Relaxed structures: AgCu2AsTe4

Biaxial strain was applied to AgCu2AsTe4 in the (001) plane. Positive strain is tensile. Indices refer to the conventional cell of the ordered crystal (I-42m). The atoms and the rest of the lattice relaxed, so that the only stress is the imposed one.

AgCu2AsTe4 (I-42m), relaxed in r2SCAN+D3(BJ):
{"group": "I-42m", "cell": {"a": 6.122, "c": 11.721}, "sites": [["Ag", "2a", 0, 0, 0], ["As", "2b", 0, 0, 0.5], ["Cu", "4d", 0, 0.5, 0.25], ["Te", "8i", 0.2429, 0.2429, 0.6378]]}

AgCu2AsTe4 (I-42m), -1.6% biaxial strain in the (001) plane, relaxed in r2SCAN:
{"group": "I-42m", "cell": {"a": 6.063, "c": 12.065}, "sites": [["Ag", "2a", 0, 0, 0], ["As", "2b", 0, 0, 0.5], ["Cu", "4d", 0, 0.5, 0.25], ["Te", "8i", 0.2436, 0.2436, 0.6372]]}

AgCu2AsTe4 (I-42m), -1.6% biaxial strain in the (001) plane, relaxed in PBEsol:
{"group": "I-42m", "cell": {"a": 5.984, "c": 12.051}, "sites": [["Ag", "2a", 0, 0, 0], ["As", "2b", 0, 0, 0.5], ["Cu", "4d", 0, 0.5, 0.25], ["Te", "8i", 0.2475, 0.2475, 0.6378]]}

AgCu2AsTe4 (I-42m), -1.6% biaxial strain in the (001) plane, relaxed in r2SCAN+D3(BJ):
{"group": "I-42m", "cell": {"a": 6.024, "c": 11.983}, "sites": [["Ag", "2a", 0, 0, 0], ["As", "2b", 0, 0, 0.5], ["Cu", "4d", 0, 0.5, 0.25], ["Te", "8i", 0.2439, 0.2439, 0.6372]]}

AgCu2AsTe4 (I-42m), -1.6% biaxial strain in the (001) plane, relaxed in HSE06:
{"group": "I-42m", "cell": {"a": 6.113, "c": 11.929}, "sites": [["Ag", "2a", 0, 0, 0], ["As", "2b", 0, 0, 0.5], ["Cu", "4d", 0, 0.5, 0.25], ["Te", "8i", 0.2382, 0.2382, 0.6351]]}

AgCu2AsTe4 (I-42m), -0.8% biaxial strain in the (001) plane, relaxed in r2SCAN:
{"group": "I-42m", "cell": {"a": 6.112, "c": 11.936}, "sites": [["Ag", "2a", 0, 0, 0], ["As", "2b", 0, 0, 0.5], ["Cu", "4d", 0, 0.5, 0.25], ["Te", "8i", 0.2431, 0.2431, 0.6374]]}

AgCu2AsTe4 (I-42m), -0.8% biaxial strain in the (001) plane, relaxed in PBEsol:
{"group": "I-42m", "cell": {"a": 6.033, "c": 11.917}, "sites": [["Ag", "2a", 0, 0, 0], ["As", "2b", 0, 0, 0.5], ["Cu", "4d", 0, 0.5, 0.25], ["Te", "8i", 0.247, 0.247, 0.638]]}

AgCu2AsTe4 (I-42m), -0.8% biaxial strain in the (001) plane, relaxed in r2SCAN+D3(BJ):
{"group": "I-42m", "cell": {"a": 6.073, "c": 11.852}, "sites": [["Ag", "2a", 0, 0, 0], ["As", "2b", 0, 0, 0.5], ["Cu", "4d", 0, 0.5, 0.25], ["Te", "8i", 0.2434, 0.2434, 0.6375]]}

AgCu2AsTe4 (I-42m), -0.8% biaxial strain in the (001) plane, relaxed in HSE06:
{"group": "I-42m", "cell": {"a": 6.163, "c": 11.811}, "sites": [["Ag", "2a", 0, 0, 0], ["As", "2b", 0, 0, 0.5], ["Cu", "4d", 0, 0.5, 0.25], ["Te", "8i", 0.2377, 0.2377, 0.6354]]}

AgCu2AsTe4 (I-42m), +0.8% biaxial strain in the (001) plane, relaxed in r2SCAN:
{"group": "I-42m", "cell": {"a": 6.211, "c": 11.681}, "sites": [["Ag", "2a", 0, 0, 0], ["As", "2b", 0, 0, 0.5], ["Cu", "4d", 0, 0.5, 0.25], ["Te", "8i", 0.242, 0.242, 0.638]]}

AgCu2AsTe4 (I-42m), +0.8% biaxial strain in the (001) plane, relaxed in PBEsol:
{"group": "I-42m", "cell": {"a": 6.13, "c": 11.65}, "sites": [["Ag", "2a", 0, 0, 0], ["As", "2b", 0, 0, 0.5], ["Cu", "4d", 0, 0.5, 0.25], ["Te", "8i", 0.2461, 0.2461, 0.6385]]}

AgCu2AsTe4 (I-42m), +0.8% biaxial strain in the (001) plane, relaxed in r2SCAN+D3(BJ):
{"group": "I-42m", "cell": {"a": 6.171, "c": 11.592}, "sites": [["Ag", "2a", 0, 0, 0], ["As", "2b", 0, 0, 0.5], ["Cu", "4d", 0, 0.5, 0.25], ["Te", "8i", 0.2424, 0.2424, 0.638]]}

AgCu2AsTe4 (I-42m), +0.8% biaxial strain in the (001) plane, relaxed in HSE06:
{"group": "I-42m", "cell": {"a": 6.262, "c": 11.573}, "sites": [["Ag", "2a", 0, 0, 0], ["As", "2b", 0, 0, 0.5], ["Cu", "4d", 0, 0.5, 0.25], ["Te", "8i", 0.2364, 0.2364, 0.6361]]}

AgCu2AsTe4 (I-42m), +1.6% biaxial strain in the (001) plane, relaxed in r2SCAN:
{"group": "I-42m", "cell": {"a": 6.26, "c": 11.553}, "sites": [["Ag", "2a", 0, 0, 0], ["As", "2b", 0, 0, 0.5], ["Cu", "4d", 0, 0.5, 0.25], ["Te", "8i", 0.2415, 0.2415, 0.6383]]}

AgCu2AsTe4 (I-42m), +1.6% biaxial strain in the (001) plane, relaxed in PBEsol:
{"group": "I-42m", "cell": {"a": 6.179, "c": 11.515}, "sites": [["Ag", "2a", 0, 0, 0], ["As", "2b", 0, 0, 0.5], ["Cu", "4d", 0, 0.5, 0.25], ["Te", "8i", 0.2457, 0.2457, 0.6388]]}

AgCu2AsTe4 (I-42m), +1.6% biaxial strain in the (001) plane, relaxed in r2SCAN+D3(BJ):
{"group": "I-42m", "cell": {"a": 6.22, "c": 11.461}, "sites": [["Ag", "2a", 0, 0, 0], ["As", "2b", 0, 0, 0.5], ["Cu", "4d", 0, 0.5, 0.25], ["Te", "8i", 0.2419, 0.2419, 0.6383]]}

AgCu2AsTe4 (I-42m), +1.6% biaxial strain in the (001) plane, relaxed in HSE06:
{"group": "I-42m", "cell": {"a": 6.312, "c": 11.453}, "sites": [["Ag", "2a", 0, 0, 0], ["As", "2b", 0, 0, 0.5], ["Cu", "4d", 0, 0.5, 0.25], ["Te", "8i", 0.2358, 0.2358, 0.6364]]}

AgCu2AsTe4 (I-42m), +1.6% biaxial strain in the (001) plane, other dimensions held, relaxed in r2SCAN:
{"group": "I-42m", "cell": {"a": 6.26, "c": 11.808}, "sites": [["Ag", "2a", 0, 0, 0], ["As", "2b", 0, 0, 0.5], ["Cu", "4d", 0, 0.5, 0.25], ["Te", "8i", 0.2416, 0.2416, 0.6379]]}

AgCu2AsTe4 (I-42m), +1.6% biaxial strain in the (001) plane, other dimensions held, relaxed in PBEsol:
{"group": "I-42m", "cell": {"a": 6.179, "c": 11.784}, "sites": [["Ag", "2a", 0, 0, 0], ["As", "2b", 0, 0, 0.5], ["Cu", "4d", 0, 0.5, 0.25], ["Te", "8i", 0.246, 0.246, 0.6385]]}

AgCu2AsTe4 (I-42m), +1.6% biaxial strain in the (001) plane, other dimensions held, relaxed in r2SCAN+D3(BJ):
{"group": "I-42m", "cell": {"a": 6.22, "c": 11.722}, "sites": [["Ag", "2a", 0, 0, 0], ["As", "2b", 0, 0, 0.5], ["Cu", "4d", 0, 0.5, 0.25], ["Te", "8i", 0.2421, 0.2421, 0.6379]]}

AgCu2AsTe4 (I-42m), +1.6% biaxial strain in the (001) plane, other dimensions held, relaxed in HSE06:
{"group": "I-42m", "cell": {"a": 6.312, "c": 11.693}, "sites": [["Ag", "2a", 0, 0, 0], ["As", "2b", 0, 0, 0.5], ["Cu", "4d", 0, 0.5, 0.25], ["Te", "8i", 0.2356, 0.2356, 0.6358]]}
